Relaxed structures: Sn5SiGe6

The amount of Sb in Sn5SiGe6 was varied, by putting it in place of one Ge atom (site 1 of 6) in cells of 36 and 12 atoms. In each cell the atoms and the lattice relaxed.

Sb substituting for Ge (site 1 of 6) in Sn5SiGe6 (P3m1), 5.56% Sb, relaxed in PBEsol (GPAW):
{"group": "P31m", "cell": {"a": 7.368, "c": 21.182}, "sites": [["Ge", "1a", 0, 0, 0.0274], ["Ge", "1a", 0, 0, 0.1455], ["Ge", "1a", 0, 0, 0.6766], ["Ge", "2b", "1/3", "2/3", 0.0291], ["Ge", "2b", "1/3", "2/3", 0.1465], ["Ge", "2b", "1/3", "2/3", 0.6841], ["Ge", "2b", "1/3", "2/3", 0.801], ["Ge", "3c", 0, 0.3348, 0.5325], ["Ge", "3c", 0, 0.3382, 0.6499], ["Sb", "1a", 0, 0, 0.8031], ["Si", "3c", 0, 0.3335, 0.1767], ["Sn", "1a", 0, 0, 0.3575], ["Sn", "1a", 0, 0, 0.4905], ["Sn", "2b", "1/3", "2/3", 0.3561], ["Sn", "2b", "1/3", "2/3", 0.4889], ["Sn", "3c", 0, 0.3321, 0.2993], ["Sn", "3c", 0, 0.3347, 0.9858], ["Sn", "3c", 0, 0.3546, 0.8519]]}

Sb substituting for Ge (site 1 of 6) in Sn5SiGe6 (P3m1), 16.7% Sb, relaxed in PBEsol (GPAW):
12
Lattice="0 -3.7269 2.1517 0 3.7269 2.1517 -21.3429 0 0" pbc="T T T"
Si -17.496 0 0
Sn -14.897 0 0
Ge -10.033 0 0
Ge -7.54 0 0
Sn -3.042 0 0
Sn -0.18 0 0
Ge -20.648 -1.242 2.152
Ge -18.149 -1.242 2.152
Sn -13.729 -1.242 2.152
Sn -10.914 -1.242 2.152
Ge -7.066 -1.242 2.152
Sb -4.365 -1.242 2.152
